Relaxed structures: CoZr3Ni2Si3

In CoZr3Ni2Si3, every Co atom was replaced by Ru or Pd. Each began in the structure of CoZr3Ni2Si3, and the atoms and the lattice relaxed within its symmetry.

CoZr3Ni2Si3 (P3m1), unstable to distortion according to a learned potential, relaxed in r2SCAN+rVV10 (VASP):
{"group": "P3m1", "cell": {"a": 3.934, "c": 11.024}, "sites": [["Co", "1a", 0, 0, 0.0056], ["Ni", "1b", "1/3", "2/3", 0.3376], ["Ni", "1c", "2/3", "1/3", 0.6577], ["Si", "1a", 0, 0, 0.2631], ["Si", "1a", 0, 0, 0.7256], ["Si", "1b", "1/3", "2/3", 0.5837], ["Zr", "1b", "1/3", "2/3", 0.1091], ["Zr", "1c", "2/3", "1/3", 0.4195], ["Zr", "1c", "2/3", "1/3", 0.8981]]}

RuZr3Ni2Si3 (P3m1), relaxed in r2SCAN+rVV10 (VASP):
{"group": "P3m1", "cell": {"a": 4.015, "c": 10.927}, "sites": [["Ni", "1b", "1/3", "2/3", 0.3422], ["Ni", "1c", "2/3", "1/3", 0.6559], ["Ru", "1a", 0, 0, 0.0023], ["Si", "1a", 0, 0, 0.2633], ["Si", "1a", 0, 0, 0.7297], ["Si", "1b", "1/3", "2/3", 0.5823], ["Zr", "1b", "1/3", "2/3", 0.1132], ["Zr", "1c", "2/3", "1/3", 0.4172], ["Zr", "1c", "2/3", "1/3", 0.8939]]}

PdZr3Ni2Si3 (P3m1), unstable to distortion according to a learned potential, relaxed in r2SCAN+rVV10 (VASP):
{"group": "P3m1", "cell": {"a": 3.896, "c": 11.836}, "sites": [["Ni", "1b", "1/3", "2/3", 0.3428], ["Ni", "1c", "2/3", "1/3", 0.6482], ["Pd", "1a", 0, 0, 0.0021], ["Si", "1a", 0, 0, 0.2798], ["Si", "1a", 0, 0, 0.7143], ["Si", "1b", "1/3", "2/3", 0.5814], ["Zr", "1b", "1/3", "2/3", 0.1288], ["Zr", "1c", "2/3", "1/3", 0.4259], ["Zr", "1c", "2/3", "1/3", 0.8767]]}
